Trigonal CaPdAuGa from first principles

This crystal was built from CaPdCuGa (R3m) by replacing Cu by Au.

The geometry is from r2SCAN (our DFT code, 500 eV cutoff) under symmetry constraints. Values from PBEsol (our DFT code) follow a separate relaxation.

Computing times, on virtual CPUs of a shared AMD EPYC server
Method | k-points | One run
r2SCAN (our DFT code) | 12×12×12 | 93 s on 1 CPU
PBEsol (our DFT code) | 12×12×12 | 59 s on 1 CPU
TASK (VASP) | 12×12×12 | not given
r2SCAN+SOC (our DFT code) | 12×12×12 | 89 s on 2 CPUs
N12-SX (VASP) | 10×10×10 | not given
HSE06 (our DFT code) | 10×10×10 | 58 s on 8 CPUs
One run is the wall time to compute the 4-atom cell from scratch, at fixed geometry with those k-points, plus any analysis of its bands, orbitals and charges, which differs between methods. N12-SX (VASP) takes its exact exchange from every second k-point along each axis.

The plasma energy is the unscreened one, from the bands' slopes on the Fermi surface, which was sampled on a fine grid of its own, and not on the k-mesh. It is not the plasmon's energy, which is shifted by transitions between bands. Among metals that have been measured, Drude fits to optical data mostly come within 10% of such values for simple and noble metals. They are up to about 40% lower for transition metals and their compounds, and lower still for strongly correlated ones. The mean over directions is a root mean square, and can be far from the value in any one direction: here the values in the basal plane and along c differ by a factor of up to 1.8. Spin-orbit coupling can matter with Au: in tests on metals with 5d elements, it lowered the plasma energy by 5% typically and 17% at most. The resistivity is only the part that phonons cause in a perfect, ordered crystal, by the Boltzmann equation with harmonic phonons and no thermal expansion. In tests, half of 74 compounds measured 1.1 to 2 times r2SCAN's value, or 1.2 to 2.1 times PBEsol's, in part from their defects. A quarter measured more, carbides often several times as much, and a few about a third less than was computed. Spin-orbit coupling is left out, and can matter with Au: in tests with Ta, W, Re, Ir and Pt, leaving it out put the resistivity 4 to 36% low. The mean over directions is the inverse of the mean conductivity, and is near a polycrystal's value.

data_CaPdAuGa
_symmetry_space_group_name_H-M 'R3m'
_symmetry_Int_Tables_number 160
_cell_length_a 4.425
_cell_length_b 4.425
_cell_length_c 14.715
_cell_angle_alpha 90
_cell_angle_beta 90
_cell_angle_gamma 120
loop_
_atom_site_label
_atom_site_fract_x
_atom_site_fract_y
_atom_site_fract_z
Ca1 0 0 0.0008
Au1 0 0 0.2085
Ga1 0 0 0.4866
Pd1 0 0 0.7982

At 0 K, r2SCAN finds no imaginary vibration in a supercell of 256 atoms.

Method | Formation energy (eV/atom) | Volume per atom (Å³) | Resistivity from phonons at 300 K (mean over directions), in μΩ cm | Drude plasma energy (mean over directions), in eV
r2SCAN | −0.673 | 20.79 | 17.1 | 6.42
PBEsol | −0.634 | 20.25 | 15.4 | 6.38

It has no band gap in r2SCAN. It has none in N12-SX or HSE06 either. In GPAW, PBEsol gives a Drude plasma energy (mean over directions) of 1.79 eV (while in our DFT code it gives 6.38 eV).